Tetragonal Pt2Ni2SiGe3 from first principles

Pt2Ni2SiGe3 was derived from PdNiSi2 (Pmm2; itself made from NiSi by substitution) by replacing Pd by Pt, then replacing 75% of the Si by Ge in an ordered pattern.

Structure relaxed by PBEsol in the program VASP. Relaxed separately: the machine-learned potential PET-OMat-S.

Computing times, on virtual CPUs of a shared server
Method | k-points | One run
PBEsol (VASP) | 8×8×8 | 2.7 min on 2 CPUs
PET-OMat-S | n/a | under 1 s on 1 CPU
One run is the wall time to compute the 8-atom cell from scratch, at fixed geometry with those k-points, plus any analysis of its bands, orbitals and charges, which differs between methods.

The density of states is a broadened average over interpolated bands, and can be 20% or more from the value at the Fermi level itself. The properties listed below are for a state with no moment on Ni. A review of the runs doubts the density of states, as the average over energy may be far from the value at the Fermi level itself, and can even change the other way.

data_Pt2Ni2SiGe3
_symmetry_space_group_name_H-M 'I4mm'
_symmetry_Int_Tables_number 107
_cell_length_a 4.748
_cell_length_b 4.748
_cell_length_c 9.948
_cell_angle_alpha 90
_cell_angle_beta 90
_cell_angle_gamma 90
loop_
_atom_site_label
_atom_site_fract_x
_atom_site_fract_y
_atom_site_fract_z
Ge1 0 0.5 0.0845
Ge2 0 0 0.4228
Si1 0 0 0.9178
Ni1 0 0 0.1587
Ni2 0 0 0.6712
Pt1 0 0.5 0.3302

At 0 K, PET-OMat-S finds no imaginary vibration in a supercell of 64 atoms. Its PBEsol energy of mixing from PtNiSi2 and PtNiGe2 in the P4mm structure is +10 meV/atom.

Method | Formation energy (eV/atom) | Volume per atom (Å³) | Bulk modulus (GPa) | Density of states within 0.4 eV of E_F (states/eV per atom)
PBEsol | −0.368 | 14.02 | n/a | 0.27
PET-OMat-S | −0.303 | 14.57 | 139 | n/a

It has no band gap in PBEsol.